Relaxed structures: Mo3Ru3P2

Hydrostatic pressure was applied to Mo3Ru3P2. The atoms and the lattice relaxed at each pressure.

Mo3Ru3P2 (Pm), relaxed in LDA (SIESTA):
{"group": "Pm", "cell": {"a": 5.029, "b": 2.93, "c": 7.504, "beta": 90.39}, "sites": [["Mo", "1a", 0.6616, 0, 0.279], ["Mo", "1b", 0.1628, 0.5, 0.2753], ["Mo", "1b", 0.4987, 0.5, 0.9996], ["P", "1a", 0.0013, 0, 0.5073], ["P", "1b", 0.4998, 0.5, 0.5073], ["Ru", "1a", 0.0069, 0, 0.9979], ["Ru", "1a", 0.6679, 0, 0.7168], ["Ru", "1b", 0.1677, 0.5, 0.7168]]}

Mo3Ru3P2 (Pm), at 2 GPa, relaxed in PBEsol (VASP):
{"group": "Pm", "cell": {"a": 5.04, "b": 2.954, "c": 7.484, "beta": 90.55}, "sites": [["Mo", "1a", 0.659, 0, 0.2798], ["Mo", "1b", 0.1616, 0.5, 0.2759], ["Mo", "1b", 0.5007, 0.5, 0.0001], ["P", "1a", 0.0012, 0, 0.5074], ["P", "1b", 0.5001, 0.5, 0.5074], ["Ru", "1a", 0.0083, 0, 0.9977], ["Ru", "1a", 0.6681, 0, 0.716], ["Ru", "1b", 0.1676, 0.5, 0.7158]]}

Mo3Ru3P2 (Pm), at 2 GPa, relaxed in LDA (SIESTA):
{"group": "Pm", "cell": {"a": 5.008, "b": 2.918, "c": 7.509, "beta": 90.38}, "sites": [["Mo", "1a", 0.6619, 0, 0.2789], ["Mo", "1b", 0.1627, 0.5, 0.2749], ["Mo", "1b", 0.4989, 0.5, 0.9995], ["P", "1a", 0.0015, 0, 0.5072], ["P", "1b", 0.4996, 0.5, 0.5072], ["Ru", "1a", 0.0065, 0, 0.9978], ["Ru", "1a", 0.6679, 0, 0.7172], ["Ru", "1b", 0.1676, 0.5, 0.7173]]}

Mo3Ru3P2 (Pm), at 4 GPa, relaxed in PBEsol (VASP):
{"group": "Pm", "cell": {"a": 5.018, "b": 2.941, "c": 7.488, "beta": 90.55}, "sites": [["Mo", "1a", 0.6591, 0, 0.2797], ["Mo", "1b", 0.1611, 0.5, 0.2754], ["Mo", "1b", 0.5011, 0.5, 0.9999], ["P", "1a", 0.0014, 0, 0.5073], ["P", "1b", 0.4998, 0.5, 0.5073], ["Ru", "1a", 0.0083, 0, 0.9976], ["Ru", "1a", 0.6681, 0, 0.7164], ["Ru", "1b", 0.1676, 0.5, 0.7163]]}

Mo3Ru3P2 (Pm), at 4 GPa, relaxed in LDA (SIESTA):
{"group": "Pm", "cell": {"a": 4.987, "b": 2.907, "c": 7.513, "beta": 90.37}, "sites": [["Mo", "1a", 0.6621, 0, 0.2788], ["Mo", "1b", 0.1624, 0.5, 0.2745], ["Mo", "1b", 0.4992, 0.5, 0.9993], ["P", "1a", 0.0018, 0, 0.5071], ["P", "1b", 0.4994, 0.5, 0.5072], ["Ru", "1a", 0.0062, 0, 0.9978], ["Ru", "1a", 0.668, 0, 0.7175], ["Ru", "1b", 0.1676, 0.5, 0.7178]]}

Mo3Ru3P2 (Pm), at 6 GPa, relaxed in PBEsol (VASP) (doubtful):
{"group": "Pm", "cell": {"a": 4.996, "b": 2.927, "c": 7.498, "beta": 90.55}, "sites": [["Mo", "1a", 0.6595, 0, 0.2797], ["Mo", "1b", 0.1608, 0.5, 0.2749], ["Mo", "1b", 0.5014, 0.5, 0.9998], ["P", "1a", 0.0017, 0, 0.5072], ["P", "1b", 0.4995, 0.5, 0.5072], ["Ru", "1a", 0.0078, 0, 0.9975], ["Ru", "1a", 0.6682, 0, 0.7168], ["Ru", "1b", 0.1677, 0.5, 0.7169]]}

Mo3Ru3P2 (Pm), at 6 GPa, relaxed in LDA (SIESTA):
{"group": "Pm", "cell": {"a": 4.967, "b": 2.896, "c": 7.518, "beta": 90.36}, "sites": [["Mo", "1a", 0.6624, 0, 0.2788], ["Mo", "1b", 0.1624, 0.5, 0.274], ["Mo", "1b", 0.4994, 0.5, 0.9992], ["P", "1a", 0.0021, 0, 0.5071], ["P", "1b", 0.4991, 0.5, 0.5072], ["Ru", "1a", 0.0059, 0, 0.9977], ["Ru", "1a", 0.6679, 0, 0.7178], ["Ru", "1b", 0.1675, 0.5, 0.7183]]}
